Relaxed structures: Ru4Pt2NiAl7

Hydrostatic pressure was applied to Ru4Pt2NiAl7. The atoms and the lattice relaxed at each pressure.

Ru4Pt2NiAl7 (P4mm), at 2 GPa, relaxed in r2SCAN (VASP):
{"group": "P4mm", "cell": {"a": 3.011, "c": 20.397}, "sites": [["Al", "1a", 0, 0, 0.0036], ["Al", "1a", 0, 0, 0.1435], ["Al", "1a", 0, 0, 0.2773], ["Al", "1a", 0, 0, 0.4294], ["Al", "1a", 0, 0, 0.5654], ["Al", "1a", 0, 0, 0.7208], ["Al", "1a", 0, 0, 0.8601], ["Ni", "1b", 0.5, 0.5, 0.2153], ["Pt", "1b", 0.5, 0.5, 0.351], ["Pt", "1b", 0.5, 0.5, 0.6415], ["Ru", "1b", 0.5, 0.5, 0.0774], ["Ru", "1b", 0.5, 0.5, 0.4965], ["Ru", "1b", 0.5, 0.5, 0.7866], ["Ru", "1b", 0.5, 0.5, 0.9317]]}

Ru4Pt2NiAl7 (P4mm), at 2 GPa, relaxed in PBEsol (VASP):
{"group": "P4mm", "cell": {"a": 3.006, "c": 20.345}, "sites": [["Al", "1a", 0, 0, 0.0034], ["Al", "1a", 0, 0, 0.1435], ["Al", "1a", 0, 0, 0.2774], ["Al", "1a", 0, 0, 0.4293], ["Al", "1a", 0, 0, 0.5655], ["Al", "1a", 0, 0, 0.7206], ["Al", "1a", 0, 0, 0.8602], ["Ni", "1b", 0.5, 0.5, 0.2152], ["Pt", "1b", 0.5, 0.5, 0.3511], ["Pt", "1b", 0.5, 0.5, 0.6416], ["Ru", "1b", 0.5, 0.5, 0.0771], ["Ru", "1b", 0.5, 0.5, 0.4966], ["Ru", "1b", 0.5, 0.5, 0.7868], ["Ru", "1b", 0.5, 0.5, 0.9316]]}

Ru4Pt2NiAl7 (P4mm), at 4 GPa, relaxed in r2SCAN (VASP):
{"group": "P4mm", "cell": {"a": 3.001, "c": 20.34}, "sites": [["Al", "1a", 0, 0, 0.0037], ["Al", "1a", 0, 0, 0.1436], ["Al", "1a", 0, 0, 0.2772], ["Al", "1a", 0, 0, 0.4293], ["Al", "1a", 0, 0, 0.5654], ["Al", "1a", 0, 0, 0.7208], ["Al", "1a", 0, 0, 0.8601], ["Ni", "1b", 0.5, 0.5, 0.2152], ["Pt", "1b", 0.5, 0.5, 0.351], ["Pt", "1b", 0.5, 0.5, 0.6415], ["Ru", "1b", 0.5, 0.5, 0.0774], ["Ru", "1b", 0.5, 0.5, 0.4965], ["Ru", "1b", 0.5, 0.5, 0.7867], ["Ru", "1b", 0.5, 0.5, 0.9318]]}

Ru4Pt2NiAl7 (P4mm), at 4 GPa, relaxed in PBEsol (VASP):
{"group": "P4mm", "cell": {"a": 2.997, "c": 20.288}, "sites": [["Al", "1a", 0, 0, 0.0034], ["Al", "1a", 0, 0, 0.1436], ["Al", "1a", 0, 0, 0.2773], ["Al", "1a", 0, 0, 0.4292], ["Al", "1a", 0, 0, 0.5655], ["Al", "1a", 0, 0, 0.7206], ["Al", "1a", 0, 0, 0.8602], ["Ni", "1b", 0.5, 0.5, 0.2151], ["Pt", "1b", 0.5, 0.5, 0.3511], ["Pt", "1b", 0.5, 0.5, 0.6417], ["Ru", "1b", 0.5, 0.5, 0.0771], ["Ru", "1b", 0.5, 0.5, 0.4966], ["Ru", "1b", 0.5, 0.5, 0.7868], ["Ru", "1b", 0.5, 0.5, 0.9317]]}

Ru4Pt2NiAl7 (P4mm), at 6 GPa, relaxed in r2SCAN (VASP):
{"group": "P4mm", "cell": {"a": 2.992, "c": 20.286}, "sites": [["Al", "1a", 0, 0, 0.0037], ["Al", "1a", 0, 0, 0.1437], ["Al", "1a", 0, 0, 0.2771], ["Al", "1a", 0, 0, 0.4292], ["Al", "1a", 0, 0, 0.5654], ["Al", "1a", 0, 0, 0.7207], ["Al", "1a", 0, 0, 0.8601], ["Ni", "1b", 0.5, 0.5, 0.2152], ["Pt", "1b", 0.5, 0.5, 0.3509], ["Pt", "1b", 0.5, 0.5, 0.6416], ["Ru", "1b", 0.5, 0.5, 0.0774], ["Ru", "1b", 0.5, 0.5, 0.4964], ["Ru", "1b", 0.5, 0.5, 0.7867], ["Ru", "1b", 0.5, 0.5, 0.9318]]}

Ru4Pt2NiAl7 (P4mm), at 6 GPa, relaxed in PBEsol (VASP):
{"group": "P4mm", "cell": {"a": 2.988, "c": 20.234}, "sites": [["Al", "1a", 0, 0, 0.0035], ["Al", "1a", 0, 0, 0.1437], ["Al", "1a", 0, 0, 0.2772], ["Al", "1a", 0, 0, 0.4291], ["Al", "1a", 0, 0, 0.5655], ["Al", "1a", 0, 0, 0.7206], ["Al", "1a", 0, 0, 0.8602], ["Ni", "1b", 0.5, 0.5, 0.2151], ["Pt", "1b", 0.5, 0.5, 0.3511], ["Pt", "1b", 0.5, 0.5, 0.6417], ["Ru", "1b", 0.5, 0.5, 0.0771], ["Ru", "1b", 0.5, 0.5, 0.4966], ["Ru", "1b", 0.5, 0.5, 0.7869], ["Ru", "1b", 0.5, 0.5, 0.9317]]}
